Crystal record: TiRu3C (Pm-3m)

TiRu3C was derived from ZrRu3C (Pm-3m) by replacing Zr by Ti.

How was it computed?
r2SCAN: meta-GGA DFT (our DFT code), gave the structure
HSE06: hybrid DFT (our DFT code), relaxed for itself

Computing times, on virtual CPUs of a shared AMD EPYC server
Method | k-points | One run
r2SCAN (our DFT code) | 9×9×9 | 18 s on 1 CPU
LAK (VASP) | 9×9×9 | not given
HSE06 (our DFT code) | 7×7×7 | 45 s on 2 CPUs
One run is the wall time to compute the 5-atom cell from scratch, at fixed geometry with those k-points, plus any analysis of its bands, orbitals and charges, which differs between methods.

The formation energy's elemental references include diamond-cubic C. The plasma energy is the unscreened one, from the bands' slopes on the Fermi surface, which was sampled on a fine grid of its own, and not on the k-mesh. It is not the plasmon's energy, which is shifted by transitions between bands. Among metals that have been measured, Drude fits to optical data mostly come within 10% of such values for simple and noble metals. They are up to about 40% lower for transition metals and their compounds, and lower still for strongly correlated ones. The resistivity is only the part that phonons cause in a perfect, ordered crystal, by the Boltzmann equation with harmonic phonons and no thermal expansion. In tests, half of 74 compounds measured 1.1 to 2 times r2SCAN's value, or 1.2 to 2.1 times PBEsol's, in part from their defects. A quarter measured more, carbides often several times as much, and a few about a third less than was computed. HSE06 tends to make a metal's bands too wide and its moments too large, so a GGA is often nearer to measurement.

Where are the atoms?
Cubic, Pm-3m (No. 221), with a = 4.000 Å
C 1b (1/2, 1/2, 1/2)
Ti 1a (0, 0, 0)
Ru 3c (0, 1/2, 1/2)

What is known of its stability?
At 0 K, r2SCAN finds no imaginary vibration in a supercell of 135 atoms, though the machine-learned potential MACE-MPA-0 finds it unstable, with imaginary vibration in a supercell of 40 atoms (down to 45i cm⁻¹).

What does the calculation predict?
Method | Formation energy (eV/atom) | Volume per atom (Å³) | Resistivity from phonons at 300 K (mean over directions), in μΩ cm | Drude plasma energy (mean over directions), in eV
r2SCAN | −0.281 | 12.80 | 17.8 | 3.97
HSE06 | −0.391 | 12.54 | n/a | n/a

It has no band gap in r2SCAN, and the states at the Fermi level are mainly Ru d. It has none in HSE06 either.